Ca4Bi4O8IBr2Cl (P1)

Ca4Bi4O8IBr2Cl was derived from CaBiO2I (Cmcm) by replacing 75% of the I by Br in an ordered pattern, then replacing 33.3% of the Br by Cl in an ordered pattern.

How was it computed?
We optimised the atoms and lattice with plane-wave HSE06 in VASP. For comparison we relaxed it with r2SCAN (VASP).

Computing times, on virtual CPUs of a shared Intel Xeon server
Method | k-points | One run
HSE06 (VASP) | 2×2×2 | 13 min on 16 CPUs
r2SCAN (VASP) | 4×3×3 | 7.5 min on 8 CPUs
TM (VASP) | 4×3×3 | 33 min on 8 CPUs
r2SCAN0 (VASP) | 2×2×2 | 6 min on 16 CPUs
One run is the wall time to compute the 20-atom cell from scratch, at fixed geometry with those k-points, plus any analysis of its bands, orbitals and charges, which differs between methods. Semilocal runs correct the energies, forces and stresses of HSE06 (VASP) for a coarse k-mesh, and a single run's time leaves them out.

Spin-orbit coupling is left out of the properties listed below, though the crystal holds Bi and I. The formation energy's elemental references include the Br2 molecule and the I2 molecule. The HSE06 k-mesh is coarse, which can put its gap about 0.1 eV off.

Where are the atoms?
The crystal is triclinic (P1). Its primitive cell in POSCAR format:
Ca4Bi4O8IBr2Cl
1.0
1.6635 -6.6621 -0.042
-4.6481 -3.2827 -5.5934
4.6768 3.2189 -5.5781
O Ca Cl Br I Bi
8 4 1 2 1 4
Direct
0.0003 0.1298 0.8677
0.9939 0.6334 0.368
0.0006 0.3674 0.6325
0.0106 0.8646 0.1327
0.0076 0.6165 0.8818
0.0017 0.1163 0.384
0.9956 0.3814 0.1145
0.9932 0.8816 0.6183
0.8322 0.1553 0.0907
0.8232 0.6619 0.594
0.1816 0.8339 0.9071
0.1663 0.3388 0.4081
0.4759 0.5319 0.7373
0.485 0.012 0.2398
0.5176 0.9895 0.7641
0.5117 0.4897 0.2586
0.1653 0.3362 0.9084
0.1636 0.836 0.4132
0.8394 0.6633 0.0875
0.8348 0.1604 0.5918

What does the calculation predict?
Property | Method and value
Band gap (eV) | HSE06 gives 4.26, r2SCAN gives 3.63
Formation energy (eV/atom) | HSE06 gives −1.987, r2SCAN gives −2.152
Volume per atom (Å³) | HSE06 gives 20.37, r2SCAN gives 20.23
Harmonic-mean electron mass (m_e) | r2SCAN gives 0.674

In HSE06 the gap is indirect; the valence edge is mainly O p and Bi s. The machine-learned potential MACE-MPA-0 has no result, as it relaxes the crystal to another structure.